Relaxed structures: ZrIr2Pt

In ZrIr2Pt, every Pt atom was replaced by Pd or Au. Each began in the structure of ZrIr2Pt, and the atoms and the lattice relaxed within its symmetry.

ZrIr2Pt (P4/mmm), relaxed in PBEsol (VASP):
{"group": "P4/mmm", "cell": {"a": 3.976, "c": 3.899}, "sites": [["Ir", "2e", 0, 0.5, 0.5], ["Pt", "1c", 0.5, 0.5, 0], ["Zr", "1a", 0, 0, 0]]}

ZrIr2Pt (P4/mmm), relaxed in LDA (Quantum ESPRESSO):
{"group": "P4/mmm", "cell": {"a": 3.949, "c": 3.876}, "sites": [["Ir", "2e", 0, 0.5, 0.5], ["Pt", "1c", 0.5, 0.5, 0], ["Zr", "1a", 0, 0, 0]]}

ZrIr2Pt (P4/mmm), relaxed in OFR2 (VASP):
{"group": "P4/mmm", "cell": {"a": 3.985, "c": 3.905}, "sites": [["Ir", "2e", 0, 0.5, 0.5], ["Pt", "1c", 0.5, 0.5, 0], ["Zr", "1a", 0, 0, 0]]}

ZrIr2Pt (P4/mmm), relaxed in LAK (VASP):
{"group": "P4/mmm", "cell": {"a": 4.041, "c": 3.957}, "sites": [["Ir", "2e", 0, 0.5, 0.5], ["Pt", "1c", 0.5, 0.5, 0], ["Zr", "1a", 0, 0, 0]]}

ZrIr2Pt (P4/mmm), relaxed in HSE06 (VASP):
{"group": "P4/mmm", "cell": {"a": 3.988, "c": 3.898}, "sites": [["Ir", "2e", 0, 0.5, 0.5], ["Pt", "1c", 0.5, 0.5, 0], ["Zr", "1a", 0, 0, 0]]}

ZrIr2Pt (P4/mmm), relaxed in vdW-DF-cx (SIESTA):
{"group": "P4/mmm", "cell": {"a": 3.988, "c": 3.905}, "sites": [["Ir", "2e", 0, 0.5, 0.5], ["Pt", "1c", 0.5, 0.5, 0], ["Zr", "1a", 0, 0, 0]]}

ZrIr2Pd (P4/mmm), relaxed in PBEsol (VASP):
{"group": "P4/mmm", "cell": {"a": 3.966, "c": 3.897}, "sites": [["Ir", "2e", 0, 0.5, 0.5], ["Pd", "1c", 0.5, 0.5, 0], ["Zr", "1a", 0, 0, 0]]}

ZrIr2Pd (P4/mmm), relaxed in OFR2 (VASP):
{"group": "P4/mmm", "cell": {"a": 3.978, "c": 3.897}, "sites": [["Ir", "2e", 0, 0.5, 0.5], ["Pd", "1c", 0.5, 0.5, 0], ["Zr", "1a", 0, 0, 0]]}

ZrIr2Pd (P4/mmm), relaxed in LAK (VASP):
{"group": "P4/mmm", "cell": {"a": 4.052, "c": 3.955}, "sites": [["Ir", "2e", 0, 0.5, 0.5], ["Pd", "1c", 0.5, 0.5, 0], ["Zr", "1a", 0, 0, 0]]}

ZrIr2Pd (P4/mmm), relaxed in vdW-DF-cx (SIESTA):
{"group": "P4/mmm", "cell": {"a": 3.978, "c": 3.899}, "sites": [["Ir", "2e", 0, 0.5, 0.5], ["Pd", "1c", 0.5, 0.5, 0], ["Zr", "1a", 0, 0, 0]]}

ZrIr2Au (P4/mmm), relaxed in PBEsol (VASP):
{"group": "P4/mmm", "cell": {"a": 4.063, "c": 3.848}, "sites": [["Au", "1c", 0.5, 0.5, 0], ["Ir", "2e", 0, 0.5, 0.5], ["Zr", "1a", 0, 0, 0]]}

ZrIr2Au (P4/mmm), relaxed in LDA (Quantum ESPRESSO):
{"group": "P4/mmm", "cell": {"a": 4.031, "c": 3.831}, "sites": [["Au", "1c", 0.5, 0.5, 0], ["Ir", "2e", 0, 0.5, 0.5], ["Zr", "1a", 0, 0, 0]]}

ZrIr2Au (P4/mmm), relaxed in OFR2 (VASP):
{"group": "P4/mmm", "cell": {"a": 4.074, "c": 3.85}, "sites": [["Au", "1c", 0.5, 0.5, 0], ["Ir", "2e", 0, 0.5, 0.5], ["Zr", "1a", 0, 0, 0]]}

ZrIr2Au (P4/mmm), relaxed in LAK (VASP):
{"group": "P4/mmm", "cell": {"a": 4.148, "c": 3.902}, "sites": [["Au", "1c", 0.5, 0.5, 0], ["Ir", "2e", 0, 0.5, 0.5], ["Zr", "1a", 0, 0, 0]]}

ZrIr2Au (P4/mmm), relaxed in vdW-DF-cx (SIESTA):
{"group": "P4/mmm", "cell": {"a": 4.082, "c": 3.853}, "sites": [["Au", "1c", 0.5, 0.5, 0], ["Ir", "2e", 0, 0.5, 0.5], ["Zr", "1a", 0, 0, 0]]}
